Relaxed structures: In2Al2P3Bi

In In2Al2P3Bi, one Bi atom in 4 was replaced by Si, Ge or Se. All runs used one cell of 32 atoms, in which the atoms and the lattice relaxed.

In2Al2P3Bi (Pm), relaxed in r2SCAN:
{"group": "Pm", "cell": {"a": 5.916, "b": 4.169, "c": 8.308, "beta": 90.4}, "sites": [["Al", "1a", 0.8007, 0, 0.7542], ["Al", "1b", 0.2327, 0.5, 0.0159], ["Bi", "1b", 0.5182, 0.5, 0.764], ["In", "1a", 0.7329, 0, 0.2411], ["In", "1b", 0.2348, 0.5, 0.4874], ["P", "1a", 0.0175, 0, 0.0011], ["P", "1a", 0.9828, 0, 0.4986], ["P", "1b", 0.4804, 0.5, 0.2377]]}

In2Al2P3Bi (Pm), relaxed in PBEsol:
{"group": "Pm", "cell": {"a": 5.894, "b": 4.155, "c": 8.277, "beta": 90.41}, "sites": [["Al", "1a", 0.8019, 0, 0.7539], ["Al", "1b", 0.2316, 0.5, 0.0166], ["Bi", "1b", 0.5176, 0.5, 0.7642], ["In", "1a", 0.7325, 0, 0.2409], ["In", "1b", 0.2347, 0.5, 0.4869], ["P", "1a", 0.0169, 0, 0.002], ["P", "1a", 0.9835, 0, 0.4974], ["P", "1b", 0.4814, 0.5, 0.2381]]}

Si substituting for Bi in In2Al2P3Bi (Pm), 1 in 4, relaxed in r2SCAN:
32
Lattice="5.9221 0 -8.2666 5.9449 -8.1465 0.0159 -5.9449 -8.1465 -0.0159" pbc="T T T"
Al 4.552 -10.173 -8.145
Al 4.557 -6.11 -8.091
Al 4.552 -2.047 -8.145
P 3.083 -14.256 -6.336
In 1.554 -12.233 -6.266
P 3.086 -10.183 -6.309
In 1.558 -8.131 -6.298
In 7.499 -8.134 -6.25
P 3.093 -6.11 -6.27
In 1.558 -4.088 -6.298
P 3.086 -2.036 -6.309
In 4.545 -14.256 -4.28
P 0.061 -12.263 -4.151
In -1.391 -10.172 -4.249
In 4.554 -10.194 -4.233
P 0.141 -8.131 -4.134
P 6.006 -8.104 -4.135
P 0.141 -4.089 -4.134
In 4.354 -6.11 -4.047
Al 1.116 -12.206 -2.041
Bi 2.874 -10.144 -1.955
Al 7.061 -8.16 -2.025
Al 1.261 -7.938 -2.026
Bi -3.039 -6.11 -1.965
Al 1.261 -4.282 -2.026
Bi 2.874 -2.075 -1.955
Si 2.902 -6.11 -1.928
P -0.125 -12.238 -0.003
P -0.064 -8.132 -0.009
P 5.82 -8.128 0.013
Al 4.42 -6.11 -0.007
P -0.064 -4.088 -0.009

Si substituting for Bi in In2Al2P3Bi (Pm), 1 in 4, relaxed in PBEsol:
32
Lattice="5.9027 0 -8.238 5.9258 -8.1109 0.0161 -5.9258 -8.1109 -0.0161" pbc="T T T"
P 5.782 -12.187 -8.232
P 11.708 -8.09 -8.216
Al 4.541 -10.129 -8.113
Al 4.547 -6.083 -8.056
Al 4.541 -2.038 -8.113
P 3.069 -14.194 -6.311
P 3.073 -10.139 -6.282
In 1.553 -8.097 -6.277
In 1.553 -4.069 -6.277
P 3.073 -2.028 -6.282
In 1.551 -12.178 -6.247
In 7.476 -8.099 -6.231
P 3.078 -6.083 -6.243
In 4.531 -14.194 -4.267
In -1.388 -10.129 -4.234
In 4.537 -10.148 -4.218
P 0.056 -12.212 -4.149
P 0.138 -8.098 -4.128
P 5.982 -8.065 -4.133
P 0.138 -4.069 -4.128
In 4.341 -6.083 -4.039
Al 1.106 -12.154 -2.037
Al 7.032 -8.123 -2.021
Al 1.251 -7.892 -2.023
Bi -3.024 -6.083 -1.956
Al 1.251 -4.274 -2.023
Bi 2.863 -10.095 -1.946
Si 2.904 -6.083 -1.923
Bi 2.863 -2.071 -1.946
P -0.058 -8.097 -0.005
Al 4.411 -6.083 -0.002
P -0.058 -4.069 -0.005

Ge substituting for Bi in In2Al2P3Bi (Pm), 1 in 4, spin-polarized, relaxed in r2SCAN:
32
Lattice="5.927 0 -8.2698 5.951 -8.1498 0.0167 -5.951 -8.1498 -0.0167" pbc="T T T"
Al 4.554 -10.179 -8.147
Al 4.556 -6.112 -8.098
Al 4.554 -2.045 -8.147
P 3.085 -14.262 -6.337
In 1.556 -12.236 -6.272
P 3.088 -10.188 -6.312
In 1.56 -8.136 -6.299
In 7.507 -8.138 -6.256
P 3.094 -6.112 -6.275
In 1.56 -4.089 -6.299
P 3.088 -2.037 -6.312
In 4.544 -14.262 -4.277
In -1.395 -10.179 -4.253
P 0.066 -12.263 -4.155
In 4.556 -10.195 -4.237
P 0.134 -8.135 -4.139
P 6.017 -8.112 -4.138
In 4.374 -6.112 -4.063
P 0.134 -4.09 -4.139
Al 1.123 -12.208 -2.042
Bi 2.878 -10.141 -1.956
Al 7.074 -8.166 -2.026
Al 1.246 -7.953 -2.029
Bi -3.047 -6.112 -1.965
Al 1.246 -4.272 -2.029
Bi 2.878 -2.083 -1.956
Ge 2.909 -6.112 -1.918
P -0.119 -12.24 -0.001
P -0.07 -8.136 -0.007
P 5.832 -8.135 0.015
Al 4.442 -6.112 0.011
P -0.07 -4.089 -0.007

Ge substituting for Bi in In2Al2P3Bi (Pm), 1 in 4, spin-polarized, relaxed in PBEsol:
32
Lattice="5.907 0 -8.2415 5.9314 -8.1147 0.017 -5.9314 -8.1147 -0.017" pbc="T T T"
P 5.792 -12.19 -8.234
P 11.724 -8.097 -8.217
Al 10.341 -6.086 -8.223
Al 4.542 -10.135 -8.115
Al 4.546 -6.086 -8.063
Al 4.542 -2.037 -8.115
P 3.071 -14.201 -6.311
In 1.552 -12.183 -6.253
P 3.074 -10.144 -6.285
In 1.555 -8.103 -6.278
In 1.555 -4.069 -6.278
P 3.074 -2.028 -6.285
In 7.484 -8.104 -6.236
P 3.078 -6.086 -6.249
In 4.53 -14.201 -4.265
P 0.062 -12.213 -4.153
In 4.539 -10.151 -4.222
In -1.392 -10.136 -4.238
P 0.131 -8.102 -4.133
P 5.993 -8.074 -4.136
In 4.361 -6.086 -4.056
P 0.131 -4.07 -4.133
Al 1.112 -12.157 -2.039
Al 7.044 -8.13 -2.022
Al 1.236 -7.909 -2.026
Bi -3.031 -6.086 -1.957
Al 1.236 -4.263 -2.026
Bi 2.866 -10.094 -1.947
Ge 2.911 -6.086 -1.912
Bi 2.866 -2.078 -1.947
P -0.064 -8.102 -0.003
P -0.064 -4.07 -0.003
